Relaxed structures: Sc2CI2

Biaxial strain was applied to Sc2CI2 in the (0001) plane. Positive strain is tensile. Indices refer to the conventional cell of the ordered crystal (P-3m1). The atoms and the rest of the lattice relaxed, so that the only stress is the imposed one.

Sc2CI2 (P-3m1), relaxed in vdW-DF3-opt1 (Quantum ESPRESSO):
{"group": "P-3m1", "cell": {"a": 3.619, "c": 9.936}, "sites": [["C", "1a", 0, 0, 0], ["I", "2d", "1/3", "2/3", 0.6773], ["Sc", "2d", "1/3", "2/3", 0.118]]}

Sc2CI2 (P-3m1), -0.5% biaxial strain in the (0001) plane, relaxed in HSE06+D3 (VASP):
{"group": "P-3m1", "cell": {"a": 3.614, "c": 10.211}, "sites": [["C", "1a", 0, 0, 0], ["I", "2d", "1/3", "2/3", 0.6842], ["Sc", "2d", "1/3", "2/3", 0.1156]]}

Sc2CI2 (P-3m1), -0.5% biaxial strain in the (0001) plane, relaxed in rev-vdW-DF2 (VASP):
{"group": "P-3m1", "cell": {"a": 3.62, "c": 10.013}, "sites": [["C", "1a", 0, 0, 0], ["I", "2d", "1/3", "2/3", 0.6773], ["Sc", "2d", "1/3", "2/3", 0.1178]]}

Sc2CI2 (P-3m1), -0.5% biaxial strain in the (0001) plane, relaxed in r2SCAN+D3(BJ) (VASP):
{"group": "P-3m1", "cell": {"a": 3.632, "c": 10.041}, "sites": [["C", "1a", 0, 0, 0], ["I", "2d", "1/3", "2/3", 0.6788], ["Sc", "2d", "1/3", "2/3", 0.1179]]}

Sc2CI2 (P-3m1), -0.5% biaxial strain in the (0001) plane, relaxed in vdW-DF3-opt1 (Quantum ESPRESSO):
{"group": "P-3m1", "cell": {"a": 3.601, "c": 9.964}, "sites": [["C", "1a", 0, 0, 0], ["I", "2d", "1/3", "2/3", 0.6772], ["Sc", "2d", "1/3", "2/3", 0.1179]]}

Sc2CI2 (P-3m1), -1% biaxial strain in the (0001) plane, relaxed in HSE06+D3 (VASP):
{"group": "P-3m1", "cell": {"a": 3.596, "c": 10.226}, "sites": [["C", "1a", 0, 0, 0], ["I", "2d", "1/3", "2/3", 0.6839], ["Sc", "2d", "1/3", "2/3", 0.1156]]}

Sc2CI2 (P-3m1), -1% biaxial strain in the (0001) plane, relaxed in rev-vdW-DF2 (VASP):
{"group": "P-3m1", "cell": {"a": 3.601, "c": 10.041}, "sites": [["C", "1a", 0, 0, 0], ["I", "2d", "1/3", "2/3", 0.6772], ["Sc", "2d", "1/3", "2/3", 0.1177]]}

Sc2CI2 (P-3m1), -1% biaxial strain in the (0001) plane, relaxed in r2SCAN+D3(BJ) (VASP):
{"group": "P-3m1", "cell": {"a": 3.614, "c": 10.059}, "sites": [["C", "1a", 0, 0, 0], ["I", "2d", "1/3", "2/3", 0.6785], ["Sc", "2d", "1/3", "2/3", 0.1179]]}

Sc2CI2 (P-3m1), -1% biaxial strain in the (0001) plane, relaxed in vdW-DF3-opt1 (Quantum ESPRESSO):
{"group": "P-3m1", "cell": {"a": 3.583, "c": 9.988}, "sites": [["C", "1a", 0, 0, 0], ["I", "2d", "1/3", "2/3", 0.677], ["Sc", "2d", "1/3", "2/3", 0.1179]]}

Sc2CI2 (P-3m1), -1.5% biaxial strain in the (0001) plane, relaxed in HSE06+D3 (VASP):
{"group": "P-3m1", "cell": {"a": 3.578, "c": 10.239}, "sites": [["C", "1a", 0, 0, 0], ["I", "2d", "1/3", "2/3", 0.6837], ["Sc", "2d", "1/3", "2/3", 0.1158]]}

Sc2CI2 (P-3m1), -1.5% biaxial strain in the (0001) plane, relaxed in rev-vdW-DF2 (VASP):
{"group": "P-3m1", "cell": {"a": 3.583, "c": 10.061}, "sites": [["C", "1a", 0, 0, 0], ["I", "2d", "1/3", "2/3", 0.677], ["Sc", "2d", "1/3", "2/3", 0.1177]]}

Sc2CI2 (P-3m1), -1.5% biaxial strain in the (0001) plane, relaxed in r2SCAN+D3(BJ) (VASP):
{"group": "P-3m1", "cell": {"a": 3.596, "c": 10.075}, "sites": [["C", "1a", 0, 0, 0], ["I", "2d", "1/3", "2/3", 0.6783], ["Sc", "2d", "1/3", "2/3", 0.118]]}

Sc2CI2 (P-3m1), -1.5% biaxial strain in the (0001) plane, relaxed in vdW-DF3-opt1 (Quantum ESPRESSO):
{"group": "P-3m1", "cell": {"a": 3.565, "c": 10.007}, "sites": [["C", "1a", 0, 0, 0], ["I", "2d", "1/3", "2/3", 0.6768], ["Sc", "2d", "1/3", "2/3", 0.1179]]}

Sc2CI2 (P-3m1), -1.5% biaxial strain in the (0001) plane, other dimensions held, relaxed in HSE06+D3 (VASP):
{"group": "P-3m1", "cell": {"a": 3.578, "c": 10.197}, "sites": [["C", "1a", 0, 0, 0], ["I", "2d", "1/3", "2/3", 0.6825], ["Sc", "2d", "1/3", "2/3", 0.1162]]}

Sc2CI2 (P-3m1), -1.5% biaxial strain in the (0001) plane, other dimensions held, relaxed in rev-vdW-DF2 (VASP):
{"group": "P-3m1", "cell": {"a": 3.583, "c": 9.99}, "sites": [["C", "1a", 0, 0, 0], ["I", "2d", "1/3", "2/3", 0.6752], ["Sc", "2d", "1/3", "2/3", 0.1184]]}

Sc2CI2 (P-3m1), -1.5% biaxial strain in the (0001) plane, other dimensions held, relaxed in r2SCAN+D3(BJ) (VASP):
{"group": "P-3m1", "cell": {"a": 3.596, "c": 10.024}, "sites": [["C", "1a", 0, 0, 0], ["I", "2d", "1/3", "2/3", 0.677], ["Sc", "2d", "1/3", "2/3", 0.1184]]}

Sc2CI2 (P-3m1), -1.5% biaxial strain in the (0001) plane, other dimensions held, relaxed in vdW-DF3-opt1 (Quantum ESPRESSO):
{"group": "P-3m1", "cell": {"a": 3.565, "c": 9.936}, "sites": [["C", "1a", 0, 0, 0], ["I", "2d", "1/3", "2/3", 0.675], ["Sc", "2d", "1/3", "2/3", 0.1186]]}
